Relaxed structures: PtS2

In PtS2, one Pt atom in 9 was replaced by Be, Ca or Sc. All runs used one cell of 27 atoms, in which the atoms and the lattice relaxed.

PtS2 (P-3m1), relaxed in vdW-DF3-opt1 (Quantum ESPRESSO) (doubtful: the k-mesh, or the interpolation on it, may be too coarse):
{"group": "P-3m1", "cell": {"a": 3.576, "c": 4.924}, "sites": [["Pt", "1a", 0, 0, 0], ["S", "2d", "1/3", "2/3", 0.247]]}

Be substituting for Pt in PtS2 (P-3m1), 1 in 9, relaxed in r2SCAN+rVV10 (VASP) (doubtful: the k-mesh, or the interpolation on it, may be too coarse):
{"group": "R-3m", "cell": {"a": 10.633, "c": 14.779}, "sites": [["Be", "3a", 0, 0, 0], ["Pt", "6c", 0, 0, 0.3332], ["Pt", "18f", 0, 0.3312, 0], ["S", "18h", 0.1083, 0.2166, 0.9192], ["S", "18h", 0.11, 0.555, 0.251], ["S", "18h", 0.1108, 0.5554, 0.9172]]}

Be substituting for Pt in PtS2 (P-3m1), 1 in 9, relaxed in rev-vdW-DF2 (VASP) (doubtful: the k-mesh, or the interpolation on it, may be too coarse):
{"group": "R-3m", "cell": {"a": 10.691, "c": 14.452}, "sites": [["Be", "3a", 0, 0, 0], ["Pt", "6c", 0, 0, 0.3335], ["Pt", "18f", 0, 0.3311, 0], ["S", "18h", 0.1077, 0.2154, 0.9173], ["S", "18h", 0.1098, 0.5549, 0.2488], ["S", "18h", 0.1109, 0.5554, 0.9152]]}

Be substituting for Pt in PtS2 (P-3m1), 1 in 9, relaxed in vdW-DF3-opt1 (Quantum ESPRESSO) (doubtful: the k-mesh, or the interpolation on it, may be too coarse):
{"group": "R-3m", "cell": {"a": 10.673, "c": 14.269}, "sites": [["Be", "3a", 0, 0, 0], ["Pt", "6c", 0, 0, 0.3336], ["Pt", "18f", 0, 0.331, 0], ["S", "18h", 0.1075, 0.215, 0.9167], ["S", "18h", 0.1097, 0.5549, 0.2482], ["S", "18h", 0.1109, 0.5555, 0.9147]]}

Ca substituting for Pt in PtS2 (P-3m1), 1 in 9, relaxed in r2SCAN+rVV10 (VASP) (doubtful: the k-mesh, or the interpolation on it, may be too coarse):
{"group": "R-3m", "cell": {"a": 10.697, "c": 15.953}, "sites": [["Ca", "3a", 0, 0, 0], ["Pt", "6c", 0, 0, 0.3324], ["Pt", "18f", 0, 0.3345, 0], ["S", "18h", 0.0852, 0.5426, 0.5812], ["S", "18h", 0.1107, 0.2214, 0.5901], ["S", "18h", 0.111, 0.222, 0.2557]]}

Ca substituting for Pt in PtS2 (P-3m1), 1 in 9, relaxed in rev-vdW-DF2 (VASP) (doubtful: the k-mesh, or the interpolation on it, may be too coarse):
{"group": "R-3m", "cell": {"a": 10.762, "c": 15.631}, "sites": [["Ca", "3a", 0, 0, 0], ["Pt", "6c", 0, 0, 0.3325], ["Pt", "18f", 0, 0.3346, 0], ["S", "18h", 0.0864, 0.5432, 0.5796], ["S", "18h", 0.1107, 0.2215, 0.5883], ["S", "18h", 0.111, 0.2219, 0.2539]]}

Ca substituting for Pt in PtS2 (P-3m1), 1 in 9, relaxed in vdW-DF3-opt1 (Quantum ESPRESSO) (doubtful: the k-mesh, or the interpolation on it, may be too coarse):
{"group": "R-3m", "cell": {"a": 10.746, "c": 15.467}, "sites": [["Ca", "3a", 0, 0, 0], ["Pt", "6c", 0, 0, 0.3322], ["Pt", "18f", 0, 0.3345, 0], ["S", "18h", 0.087, 0.5435, 0.5792], ["S", "18h", 0.1107, 0.2213, 0.5881], ["S", "18h", 0.1111, 0.2221, 0.2533]]}

Sc substituting for Pt in PtS2 (P-3m1), 1 in 9, relaxed in r2SCAN+rVV10 (VASP) (doubtful: the k-mesh, or the interpolation on it, may be too coarse):
{"group": "R-3m", "cell": {"a": 10.641, "c": 15.986}, "sites": [["Pt", "6c", 0, 0, 0.3315], ["Pt", "18f", 0, 0.3337, 0], ["S", "18h", 0.0984, 0.5492, 0.5833], ["S", "18h", 0.1098, 0.5549, 0.922], ["S", "18h", 0.1106, 0.2212, 0.5905], ["Sc", "3a", 0, 0, 0]]}

Sc substituting for Pt in PtS2 (P-3m1), 1 in 9, relaxed in rev-vdW-DF2 (VASP) (doubtful: the k-mesh, or the interpolation on it, may be too coarse):
{"group": "R-3m", "cell": {"a": 10.714, "c": 15.504}, "sites": [["Pt", "6c", 0, 0, 0.3314], ["Pt", "18f", 0, 0.3336, 0], ["S", "18h", 0.1002, 0.5501, 0.5812], ["S", "18h", 0.1098, 0.5549, 0.9195], ["S", "18h", 0.1106, 0.2212, 0.5881], ["Sc", "3a", 0, 0, 0]]}

Sc substituting for Pt in PtS2 (P-3m1), 1 in 9, relaxed in vdW-DF3-opt1 (Quantum ESPRESSO) (doubtful: the k-mesh, or the interpolation on it, may be too coarse):
{"group": "R-3m", "cell": {"a": 10.701, "c": 15.298}, "sites": [["Pt", "6c", 0, 0, 0.3313], ["Pt", "18f", 0, 0.3336, 0], ["S", "18h", 0.1005, 0.5503, 0.5806], ["S", "18h", 0.1097, 0.5549, 0.9188], ["S", "18h", 0.1106, 0.2212, 0.5876], ["Sc", "3a", 0, 0, 0]]}
